Orthorhombic Ta3Nb3MoW2Mn3 from first principles

Ta3Nb3MoW2Mn3 was modelled from TaNbMoMn (F-43m) by replacing 66.7% of the Mo by W in an ordered pattern.

We optimised the atoms and lattice with plane-wave r2SCAN, keeping the symmetry. For comparison we relaxed it with PBEsol and the machine-learned potential MACE-MPA-0.

Computing times, on virtual CPUs of a shared AMD EPYC server
Method | k-points | One run
r2SCAN | 7×7×7 | 3 min on 1 CPU
PBEsol | 7×7×7 | 1.9 min on 1 CPU
MACE-MPA-0 | n/a | under 1 s on 1 CPU
One run is the wall time to compute the 12-atom cell from scratch, at fixed geometry with those k-points, plus any analysis of its bands, orbitals and charges, which differs between methods.

The properties listed below are for a state with no moment on Mn. The formation energy's elemental references include antiferromagnetic fcc Mn. The density of states is a broadened average over interpolated bands, and can be 20% or more from the value at the Fermi level itself. The k-mesh alone can make changes of about 3% in the density of states, so its trend here is hardly resolved.

Property | r2SCAN | PBEsol | MACE-MPA-0
Formation energy (eV/atom) | 0.000 | −0.098 | −0.099
Volume per atom (Å³) | 15.55 | 15.25 | 15.86
Bulk modulus (GPa) | n/a | 244 | 263
Density of states within 0.4 eV of E_F (states/eV per atom) | 0.63 | 0.64 | n/a
Shear modulus (GPa) | n/a | 102 | 93
Debye temperature from elasticity (K) | n/a | 374 | 362

It has no band gap in r2SCAN.

At 0 K, r2SCAN finds no imaginary vibration at the zone centre.

data_Ta3Nb3MoW2Mn3
_symmetry_space_group_name_H-M 'Imm2'
_symmetry_Int_Tables_number 44
_cell_length_a 4.451
_cell_length_b 13.337
_cell_length_c 6.288
_cell_angle_alpha 90
_cell_angle_beta 90
_cell_angle_gamma 90
loop_
_atom_site_label
_atom_site_fract_x
_atom_site_fract_y
_atom_site_fract_z
Mn1 0 0 0.25
Mn2 0 0.3328 0.25
Nb1 0 0.1663 0.5004
Nb2 0 0.5 0.4991
W1 0 0.3335 0.75
Mo1 0 0 0.75
Ta1 0 0.1662 0.9995
Ta2 0 0.5 0.0011